Relaxed structures: Rb2Se

Hydrostatic pressure was applied to Rb2Se. The atoms and the lattice relaxed at each pressure.

Rb2Se (Fm-3m), relaxed in SCAN (VASP):
{"group": "Fm-3m", "cell": {"a": 8.029}, "sites": [["Rb", "8c", 0.25, 0.25, 0.25], ["Se", "4a", 0, 0, 0]]}

Rb2Se (Fm-3m), at 1 GPa, relaxed in LDA (Quantum ESPRESSO):
{"group": "Fm-3m", "cell": {"a": 7.66}, "sites": [["Rb", "8c", 0.25, 0.25, 0.25], ["Se", "4a", 0, 0, 0]]}

Rb2Se (Fm-3m), at 2 GPa, relaxed in LDA (Quantum ESPRESSO):
{"group": "Fm-3m", "cell": {"a": 7.557}, "sites": [["Rb", "8c", 0.25, 0.25, 0.25], ["Se", "4a", 0, 0, 0]]}

Rb2Se (Fm-3m), at 4 GPa, relaxed in LDA (Quantum ESPRESSO):
{"group": "Fm-3m", "cell": {"a": 7.396}, "sites": [["Rb", "8c", 0.25, 0.25, 0.25], ["Se", "4a", 0, 0, 0]]}
